Relaxed structures: SnGe2Te3

Biaxial strain was applied to SnGe2Te3 in the (0001) plane. Positive strain is tensile. Indices refer to the conventional cell of the ordered crystal (P-3m1). On the cubic axes of the simpler crystal in which Ge and Sn aren't told apart, (0001) is of the type {111}. The atoms and the rest of the lattice relaxed, so that the only stress is the imposed one.

SnGe2Te3 (P-3m1), -2% biaxial strain in the (0001) plane, relaxed in PBEsol (GPAW):
{"group": "P-3m1", "cell": {"a": 4.167, "c": 10.661}, "sites": [["Ge", "2d", "1/3", "2/3", 0.6587], ["Sn", "1a", 0, 0, 0], ["Te", "1b", 0, 0, 0.5], ["Te", "2d", "1/3", "2/3", 0.1838]]}

SnGe2Te3 (P-3m1), -1% biaxial strain in the (0001) plane, relaxed in PBEsol (GPAW):
{"group": "P-3m1", "cell": {"a": 4.209, "c": 10.541}, "sites": [["Ge", "2d", "1/3", "2/3", 0.6585], ["Sn", "1a", 0, 0, 0], ["Te", "1b", 0, 0, 0.5], ["Te", "2d", "1/3", "2/3", 0.1836]]}

SnGe2Te3 (P-3m1), +1% biaxial strain in the (0001) plane, relaxed in PBEsol (GPAW):
{"group": "P-3m1", "cell": {"a": 4.294, "c": 10.359}, "sites": [["Ge", "2d", "1/3", "2/3", 0.6587], ["Sn", "1a", 0, 0, 0], ["Te", "1b", 0, 0, 0.5], ["Te", "2d", "1/3", "2/3", 0.1831]]}

SnGe2Te3 (P-3m1), +2% biaxial strain in the (0001) plane, relaxed in PBEsol (GPAW):
{"group": "P-3m1", "cell": {"a": 4.337, "c": 10.269}, "sites": [["Ge", "2d", "1/3", "2/3", 0.6589], ["Sn", "1a", 0, 0, 0], ["Te", "1b", 0, 0, 0.5], ["Te", "2d", "1/3", "2/3", 0.1829]]}

SnGe2Te3 (P-3m1), +2% biaxial strain in the (0001) plane, other dimensions held, relaxed in PBEsol (GPAW):
{"group": "P-3m1", "cell": {"a": 4.337, "c": 10.45}, "sites": [["Ge", "2d", "1/3", "2/3", 0.6589], ["Sn", "1a", 0, 0, 0], ["Te", "1b", 0, 0, 0.5], ["Te", "2d", "1/3", "2/3", 0.183]]}
